Relaxed structures: NiGe

Biaxial strain was applied to NiGe in the (001) plane. Positive strain is tensile. The atoms and the rest of the lattice relaxed, so that the only stress is the imposed one.

NiGe (Pnma), -1% biaxial strain in the (001) plane, relaxed in PBE (VASP):
{"group": "Pnma", "cell": {"a": 5.347, "b": 3.444, "c": 5.908}, "sites": [["Ge", "4c", 0.1898, 0.25, 0.4148], ["Ni", "4c", 0.0056, 0.25, 0.8089]]}

NiGe (Pnma), +1% biaxial strain in the (001) plane, relaxed in PBE (VASP):
{"group": "Pnma", "cell": {"a": 5.455, "b": 3.513, "c": 5.791}, "sites": [["Ge", "4c", 0.1899, 0.25, 0.4109], ["Ni", "4c", 0.006, 0.25, 0.8103]]}

NiGe (Pnma), +2% biaxial strain in the (001) plane, relaxed in PBE (VASP):
{"group": "Pnma", "cell": {"a": 5.509, "b": 3.548, "c": 5.728}, "sites": [["Ge", "4c", 0.19, 0.25, 0.4085], ["Ni", "4c", 0.0061, 0.25, 0.811]]}

NiGe (Pnma), +2% biaxial strain in the (001) plane, other dimensions held, relaxed in PBE (VASP):
{"group": "Pnma", "cell": {"a": 5.509, "b": 3.548, "c": 5.849}, "sites": [["Ge", "4c", 0.1917, 0.25, 0.4111], ["Ni", "4c", 0.0046, 0.25, 0.8088]]}
